Crystal record: Ru2Pt2PdMn2Ni (C2/m)

This crystal was modelled from Fe2Pt2PdNi3 (C2/m; itself made from Ni3Fe by substitution) by replacing 66.7% of the Ni by Mn in an ordered pattern, then replacing Fe by Ru.

The DFT code relaxed the cell in r2SCAN, with the DFT code's soft PAW datasets, plane waves to 500 eV, Gaussian smearing of 0.1 eV. A copy was also relaxed with PBEsol and the machine-learned potential PET-OMat-S.

Computing times, on virtual CPUs of a shared AMD EPYC server
Method | k-points | One run
r2SCAN | 8×8×9 | 2.8 min on 2 CPUs
PBEsol | 8×8×9 | 1.7 min on 2 CPUs
r2SCAN+rVV10 | 8×8×9 | 1.9 min on 2 CPUs
PET-OMat-S | n/a | under 1 s on 1 CPU
PBEsol+DMFT (w2dynamics) | 8×8×8 | not given
One run is the wall time to compute the 8-atom cell from scratch, at fixed geometry with those k-points, plus any analysis of its bands, orbitals and charges, which differs between methods. DMFT's k-points and times are for primitive cells, which can have fewer atoms, and one run covers its bands and all the iterations of its loop.

r2SCAN tends to overstate a metal's moments. The formation energy's elemental references include antiferromagnetic fcc Mn. Bulk Ru2Pt2PdMn2Ni was computed with parallel spins. At its relaxed geometry under PBEsol, the lower of two antiparallel starts ends within 15 meV per magnetic atom, so the true order is left open. That test may not hold for r2SCAN, which finds much larger moments.

The crystal is monoclinic, C2/m (No. 12), with a = 7.520 Å, b = 7.692 Å, c = 5.357 Å, β = 134.4°. Its sites are Ru 4f (1/4, 1/4, 1/2); Ni 2d (0, 1/2, 1/2); Mn 4e (1/4, 1/4, 0); Pd 2a (0, 0, 0); Pt 2c (0, 0, 1/2), 2b (0, 1/2, 0).

Property | r2SCAN | PBEsol | PET-OMat-S
Formation energy (eV/atom) | n/a | −0.023 | −0.058
Spin moment per atom (μB) | n/a | 0.71 | n/a
Volume per atom (Å³) | n/a | 13.31 | 13.93
Bulk modulus (GPa) | n/a | 243 | 192

The hybrid HISS in a DFT program has no result, as it relaxes the parent to another structure. The hybrid HSE06 in a DFT program has no result, as its electronic state failed the program's own checks. Dynamical mean-field theory (PBEsol+DMFT in w2dynamics; U = 6 eV and J = 0.76 eV on Mn d; U = 8.5 eV and J = 0.93 eV on Ni d; U = 5.1 eV and J = 0.7 eV on Pd d; U = 4.7 eV and J = 0.62 eV on Ru d) describes the paramagnet at 600 K. Such results depend on U and J. The paramagnet is a bad metal, in which d electrons of Mn scatter too strongly to form quasiparticles, so it has no mass enhancement. It has unscreened d moments of up to 3.4 μB.

At 0 K, PET-OMat-S finds no imaginary vibration in a supercell of 64 atoms.